Relaxed structures: InSe

In InSe, one In atom in 16 (site 2 of 2) was replaced by Si, Hg or Pb. All runs used one cell of 32 atoms, in which the atoms and the lattice relaxed.

Si substituting for In (site 2 of 2) in InSe (P-6m2), 1 in 16, relaxed in PBE+D3(BJ) (VASP):
{"group": "P3m1", "cell": {"a": 8.074, "c": 16.456}, "sites": [["In", "1a", 0, 0, 0.071], ["In", "1b", "1/3", "2/3", 0.4157], ["In", "1b", "1/3", "2/3", 0.5849], ["In", "3d", 0.3343, 0.1671, 0.4155], ["In", "3d", 0.3353, 0.1676, 0.5856], ["In", "3d", 0.5034, 0.0068, 0.0856], ["In", "3d", 0.5072, 0.0143, 0.9162], ["Se", "1a", 0, 0, 0.3381], ["Se", "1a", 0, 0, 0.662], ["Se", "1c", "2/3", "1/3", 0.1684], ["Se", "1c", "2/3", "1/3", 0.8284], ["Se", "3d", 0.0009, 0.5004, 0.337], ["Se", "3d", 0.002, 0.501, 0.6646], ["Se", "3d", 0.1519, 0.3039, 0.8464], ["Se", "3d", 0.1613, 0.3227, 0.1563], ["Si", "1a", 0, 0, 0.9095]]}

Hg substituting for In (site 2 of 2) in InSe (P-6m2), 1 in 16, spin-polarized, relaxed in PBE+D3(BJ) (VASP):
{"group": "P3m1", "cell": {"a": 8.111, "c": 16.326}, "sites": [["Hg", "1a", 0, 0, 0.925], ["In", "1a", 0, 0, 0.089], ["In", "1b", "1/3", "2/3", 0.4152], ["In", "1b", "1/3", "2/3", 0.5865], ["In", "3d", 0.0028, 0.5014, 0.0818], ["In", "3d", 0.0085, 0.5043, 0.9101], ["In", "3d", 0.3337, 0.1668, 0.5866], ["In", "3d", 0.334, 0.167, 0.4154], ["Se", "1a", 0, 0, 0.3383], ["Se", "1a", 0, 0, 0.6636], ["Se", "1c", "2/3", "1/3", 0.1584], ["Se", "1c", "2/3", "1/3", 0.8398], ["Se", "3d", 0.0003, 0.5002, 0.664], ["Se", "3d", 0.1649, 0.3298, 0.8359], ["Se", "3d", 0.1688, 0.3377, 0.1635], ["Se", "3d", 0.5, 0.0001, 0.3375]]}

Pb substituting for In (site 2 of 2) in InSe (P-6m2), 1 in 16, spin-polarized, relaxed in PBE+D3(BJ) (VASP):
{"group": "P3m1", "cell": {"a": 8.127, "c": 16.593}, "sites": [["In", "1a", 0, 0, 0.1004], ["In", "1b", "1/3", "2/3", 0.4153], ["In", "1b", "1/3", "2/3", 0.584], ["In", "3d", 0.0006, 0.5003, 0.0835], ["In", "3d", 0.0022, 0.5011, 0.9147], ["In", "3d", 0.3331, 0.1665, 0.5839], ["In", "3d", 0.3338, 0.1669, 0.4155], ["Pb", "1a", 0, 0, 0.915], ["Se", "1a", 0, 0, 0.339], ["Se", "1a", 0, 0, 0.6609], ["Se", "1c", "2/3", "1/3", 0.1596], ["Se", "1c", "2/3", "1/3", 0.8395], ["Se", "3d", 0.1731, 0.3462, 0.1652], ["Se", "3d", 0.1737, 0.3473, 0.8334], ["Se", "3d", 0.5001, 0.0003, 0.3387], ["Se", "3d", 0.5002, 0.0004, 0.6604]]}
